Relaxed structures: LaNi2Ga

Films of LaNi2Ga were cut with (10-10) or (11-20) faces. Each has the bulk's composition, and bare surfaces. Indices refer to the conventional cell of the ordered crystal (R-3m). The in-plane lattice was held at the bulk's, and all atoms relaxed.

LaNi2Ga (R-3m), relaxed in r2SCAN+rVV10:
{"group": "R-3m", "cell": {"a": 4.153, "c": 14.415}, "sites": [["Ga", "3b", 0, 0, 0.5], ["La", "3a", 0, 0, 0], ["Ni", "6c", 0, 0, 0.1955]]}

The (10-10) surface of LaNi2Ga (R-3m), 12.0 Å film, relaxed in r2SCAN:
40
Lattice="4.1687 0 0 0 14.5125 0 0 0 23.7766" pbc="T T F"
Ni 2.084 2.607 6.515
La 2.084 5.114 6.503
Ga 2.084 12.085 6.584
Ni 2.084 7.703 6.757
Ga 0 2.664 7.597
La 0 9.707 7.596
Ni 0 12.432 7.663
Ni 0 6.835 7.782
La 2.084 0.095 8.622
Ni 2.084 2.981 8.869
Ga 2.084 7.251 9.037
Ni 2.084 11.719 8.953
Ni 0 1.978 9.948
La 0 4.872 10.149
Ga 0 12.116 10.057
Ni 0 7.708 10.199
Ga 2.084 2.339 11.176
Ni 2.084 12.521 11.307
Ni 2.084 6.891 11.42
La 2.084 9.707 11.35
Ni 0 2.784 12.356
La 0 14.481 12.427
Ni 0 11.666 12.469
Ga 0 7.336 12.6
Ni 2.084 1.967 13.578
La 2.084 4.803 13.627
Ga 2.084 12.072 13.719
Ni 2.084 7.697 13.828
Ga 0 2.424 14.739
Ni 0 12.468 14.824
Ni 0 6.694 14.908
La 0 9.58 15.154
Ni 2.084 2.84 15.994
Ni 2.084 11.755 16.113
Ga 2.084 7.011 16.18
La 2.084 14.48 16.181
Ni 0 1.972 17.02
Ga 0 12.102 17.193
La 0 4.561 17.273
Ni 0 7.068 17.262

The (10-10) surface of LaNi2Ga (R-3m), 12.0 Å film, relaxed in PBEsol:
40
Lattice="4.1473 0 0 0 14.234 0 0 0 23.7766" pbc="T T F"
Ni 2.074 2.426 6.576
La 2.074 4.95 6.559
Ga 2.074 11.828 6.592
Ni 2.074 7.575 6.745
Ga 0 2.578 7.647
La 0 9.5 7.667
Ni 0 12.205 7.689
Ni 0 6.648 7.764
La 2.074 0.07 8.675
Ni 2.074 2.934 8.915
Ga 2.074 7.09 9.012
Ni 2.074 11.438 8.964
Ni 0 1.912 9.998
Ga 0 11.897 10.075
La 0 4.768 10.16
Ni 0 7.579 10.167
Ga 2.074 2.29 11.215
La 2.074 9.519 11.334
Ni 2.074 12.318 11.307
Ni 2.074 6.734 11.386
Ni 0 2.756 12.39
La 0 14.205 12.443
Ni 0 11.406 12.469
Ga 0 7.199 12.562
Ni 2.074 1.91 13.61
La 2.074 4.722 13.617
Ga 2.074 11.827 13.702
Ni 2.074 7.577 13.778
Ga 0 2.399 14.764
Ni 0 12.285 14.812
Ni 0 6.556 14.862
La 0 9.42 15.101
Ni 2.074 2.841 16.013
Ga 2.074 6.911 16.13
Ni 2.074 11.518 16.088
La 2.074 14.224 16.109
Ni 0 1.915 17.032
La 0 4.54 17.218
Ni 0 7.064 17.201
Ga 0 11.895 17.184

The (11-20) surface of LaNi2Ga (R-3m), 12.4 Å film, relaxed in r2SCAN:
24
Lattice="6.8242 -0.0494 0 -1.6943 5.1306 0 0 0 23.3698" pbc="T T F"
La 2.565 2.541 6.284
Ga -0.847 2.565 6.496
Ni 4.379 0.727 6.589
Ni 0.751 4.354 6.589
La 0 0 8.454
Ga 3.412 -0.025 8.62
Ni 4.77 2.054 8.601
Ni 0.36 3.028 8.601
Ga -0.847 2.565 10.633
Ni 4.557 0.539 10.655
La 2.565 2.541 10.658
Ni 0.573 4.543 10.655
La 0 0 12.712
Ga 3.412 -0.025 12.737
Ni 4.833 1.953 12.715
Ni 0.297 3.129 12.715
Ni 4.619 0.438 14.769
Ga -0.847 2.565 14.75
Ni 0.511 4.644 14.769
La 2.565 2.541 14.916
Ni 5.01 1.764 16.78
Ni 0.12 3.317 16.78
Ga 3.412 -0.025 16.874
La 0 0 17.086

The (11-20) surface of LaNi2Ga (R-3m), 12.4 Å film, relaxed in PBEsol:
24
Lattice="6.7413 -0.0009 0 -1.6378 5.056 0 0 0 23.3698" pbc="T T F"
La 2.552 2.528 6.389
Ga -0.819 2.528 6.51
Ni 4.391 0.689 6.615
Ni 0.713 4.367 6.615
La 0 0 8.47
Ga 3.371 0 8.633
Ni 4.702 2.082 8.61
Ni 0.401 2.973 8.61
Ga -0.819 2.528 10.633
Ni 4.523 0.545 10.662
La 2.552 2.528 10.674
Ni 0.58 4.51 10.662
La 0 0 12.696
Ga 3.371 0 12.737
Ni 4.77 1.982 12.708
Ni 0.334 3.074 12.708
Ga -0.819 2.528 14.737
Ni 4.591 0.445 14.759
Ni 0.513 4.61 14.759
La 2.552 2.528 14.9
Ni 4.902 1.838 16.755
Ni 0.201 3.217 16.755
Ga 3.371 0 16.859
La 0 0 16.981

The (11-20) surface of LaNi2Ga (R-3m), 12.4 Å film, relaxed in r2SCAN+rVV10:
24
Lattice="6.7896 -0.0388 0 -1.6779 5.102 0 0 0 23.3698" pbc="T T F"
La 2.556 2.532 6.31
Ga -0.839 2.551 6.507
Ni 4.378 0.71 6.606
Ni 0.733 4.353 6.606
La 0 0 8.464
Ga 3.395 -0.019 8.629
Ni 4.739 2.058 8.609
Ni 0.373 3.005 8.609
Ga -0.839 2.551 10.634
Ni 4.54 0.536 10.659
La 2.556 2.532 10.666
Ni 0.571 4.527 10.659
La 0 0 12.703
Ga 3.395 -0.019 12.736
Ni 4.805 1.957 12.711
Ni 0.307 3.106 12.711
Ga -0.839 2.551 14.741
Ni 4.606 0.435 14.761
Ni 0.505 4.628 14.761
La 2.556 2.532 14.906
Ni 4.967 1.783 16.764
Ni 0.145 3.28 16.764
Ga 3.395 -0.019 16.863
La 0 0 17.06
